Relaxed structures: YRhSb

Films of YRhSb with (110) faces were cut to different thicknesses. Each has the bulk's composition, and bare surfaces. Indices refer to the conventional cell of the ordered crystal (F-43m). The in-plane lattice was held at the bulk's, and all atoms relaxed.

YRhSb (F-43m), relaxed in PBEsol (Quantum ESPRESSO):
{"group": "F-43m", "cell": {"a": 6.461}, "sites": [["Rh", "4c", 0.25, 0.25, 0.25], ["Sb", "4b", 0, 0, 0.5], ["Y", "4a", 0, 0, 0]]}

YRhSb (F-43m), relaxed in N12 (VASP):
{"group": "F-43m", "cell": {"a": 6.448}, "sites": [["Rh", "4c", 0.25, 0.25, 0.25], ["Sb", "4b", 0, 0, 0.5], ["Y", "4a", 0, 0, 0]]}

The (110) surface of YRhSb (F-43m), 4.6 Å film, relaxed in r2SCAN (VASP):
6
Lattice="6.5207 0 0 0 4.6109 0 0 0 15.2848" pbc="T T F"
Y 3.237 2.305 6.488
Sb 6.438 2.305 6.561
Rh 4.996 0 6.757
Rh 1.736 2.305 8.527
Sb 3.178 0 8.724
Y 6.498 0 8.797

The (110) surface of YRhSb (F-43m), 4.6 Å film, relaxed in PBEsol (Quantum ESPRESSO):
6
Lattice="6.4611 0 0 0 4.5687 0 0 0 15.2848" pbc="T T F"
Y 3.207 2.284 6.486
Sb 6.378 2.284 6.565
Rh 4.953 0 6.765
Rh 1.722 2.284 8.52
Sb 3.148 0 8.719
Y 6.437 0 8.799

The (110) surface of YRhSb (F-43m), 4.6 Å film, relaxed in N12 (VASP):
6
Lattice="6.4479 0 0 0 4.5593 0 0 0 15.2848" pbc="T T F"
Y 3.197 2.28 6.504
Sb 6.372 2.28 6.574
Rh 4.94 0 6.732
Rh 1.716 2.28 8.553
Sb 3.148 0 8.711
Y 6.42 0 8.781

The (110) surface of YRhSb (F-43m), 6.9 Å film, relaxed in r2SCAN (VASP):
9
Lattice="6.5207 0 0 0 4.6109 0 0 0 17.5696" pbc="T T F"
Y 3.202 2.305 6.511
Sb 6.366 2.305 6.471
Rh 4.969 0 6.659
Y 0.064 0 8.785
Sb 3.32 0 8.785
Rh 1.777 2.305 8.785
Rh 4.969 0 10.911
Y 3.202 2.305 11.059
Sb 6.366 2.305 11.099

The (110) surface of YRhSb (F-43m), 6.9 Å film, relaxed in PBEsol (Quantum ESPRESSO):
9
Lattice="6.4611 0 0 0 4.5687 0 0 0 17.5696" pbc="T T F"
Y 3.178 2.284 6.519
Sb 6.321 2.284 6.509
Rh 4.919 0 6.669
Y 0.055 0 8.785
Sb 3.281 0 8.785
Rh 1.746 2.284 8.785
Rh 4.919 0 10.901
Y 3.178 2.284 11.051
Sb 6.321 2.284 11.06

The (110) surface of YRhSb (F-43m), 6.9 Å film, relaxed in N12 (VASP):
9
Lattice="6.4479 0 0 0 4.5593 0 0 0 17.5696" pbc="T T F"
Y 3.182 2.28 6.541
Sb 6.307 2.28 6.526
Rh 4.913 0 6.653
Y 0.047 0 8.785
Sb 3.271 0 8.785
Rh 1.73 2.28 8.785
Rh 4.913 0 10.917
Y 3.182 2.28 11.028
Sb 6.307 2.28 11.044

The (110) surface of YRhSb (F-43m), 9.1 Å film, relaxed in r2SCAN (VASP):
12
Lattice="6.5207 0 0 0 4.6109 0 0 0 19.8544" pbc="T T F"
Y 3.233 2.305 6.476
Sb 6.379 2.305 6.538
Rh 4.988 0 6.657
Rh 1.661 2.305 8.648
Sb 3.288 0 8.741
Y 0.013 0 8.847
Y 3.274 2.305 11.007
Sb 0.027 2.305 11.113
Rh 4.921 0 11.207
Rh 1.727 2.305 13.197
Sb 3.119 0 13.317
Y 6.494 0 13.379

The (110) surface of YRhSb (F-43m), 9.1 Å film, relaxed in PBEsol (Quantum ESPRESSO):
12
Lattice="6.4611 0 0 0 4.5687 0 0 0 19.8544" pbc="T T F"
Y 3.205 2.284 6.498
Sb 6.322 2.284 6.578
Rh 4.933 0 6.682
Rh 1.651 2.284 8.668
Y 0.015 0 8.849
Sb 3.257 0 8.764
Y 3.246 2.284 11.006
Sb 0.027 2.284 11.09
Rh 4.881 0 11.186
Rh 1.703 2.284 13.172
Sb 3.091 0 13.277
Y 6.436 0 13.356

The (110) surface of YRhSb (F-43m), 9.1 Å film, relaxed in N12 (VASP):
12
Lattice="6.4479 0 0 0 4.5593 0 0 0 19.8544" pbc="T T F"
Y 3.211 2.28 6.527
Sb 6.308 2.28 6.593
Rh 4.932 0 6.667
Rh 1.635 2.28 8.675
Sb 3.25 0 8.768
Y 0.007 0 8.858
Y 3.231 2.28 10.997
Sb 0.026 2.28 11.087
Rh 4.859 0 11.179
Rh 1.708 2.28 13.187
Sb 3.084 0 13.261
Y 6.435 0 13.327

The (110) surface of YRhSb (F-43m), 11.4 Å film, relaxed in r2SCAN (VASP):
15
Lattice="6.5207 0 0 0 4.6109 0 0 0 22.1392" pbc="T T F"
Y 3.226 2.305 6.469
Sb 6.378 2.305 6.51
Rh 4.988 0 6.638
Rh 1.683 2.305 8.654
Y 0.037 0 8.811
Sb 3.317 0 8.755
Rh 4.852 0 11.07
Y 3.206 2.305 11.07
Sb 6.476 2.305 11.07
Y 0.037 0 13.328
Sb 3.317 0 13.384
Rh 1.683 2.305 13.485
Rh 4.988 0 15.501
Sb 6.378 2.305 15.63
Y 3.226 2.305 15.67

The (110) surface of YRhSb (F-43m), 11.4 Å film, relaxed in PBEsol (Quantum ESPRESSO):
15
Lattice="6.4611 0 0 0 4.5687 0 0 0 22.1392" pbc="T T F"
Y 3.196 2.284 6.503
Sb 6.324 2.284 6.557
Rh 4.933 0 6.67
Rh 1.665 2.284 8.688
Y 0.034 0 8.824
Sb 3.278 0 8.78
Rh 4.821 0 11.07
Y 3.189 2.284 11.07
Sb 6.434 2.284 11.07
Y 0.034 0 13.316
Sb 3.278 0 13.359
Rh 1.665 2.284 13.451
Rh 4.933 0 15.469
Y 3.196 2.284 15.636
Sb 6.324 2.284 15.582

The (110) surface of YRhSb (F-43m), 11.4 Å film, relaxed in N12 (VASP):
15
Lattice="6.4479 0 0 0 4.5593 0 0 0 22.1392" pbc="T T F"
Y 3.201 2.28 6.531
Sb 6.311 2.28 6.576
Rh 4.931 0 6.656
Rh 1.652 2.28 8.696
Y 0.027 0 8.832
Sb 3.272 0 8.785
Rh 4.805 0 11.07
Y 3.183 2.28 11.07
Sb 6.422 2.28 11.07
Y 0.027 0 13.307
Sb 3.272 0 13.354
Rh 1.652 2.28 13.444
Rh 4.931 0 15.483
Y 3.201 2.28 15.608
Sb 6.311 2.28 15.563
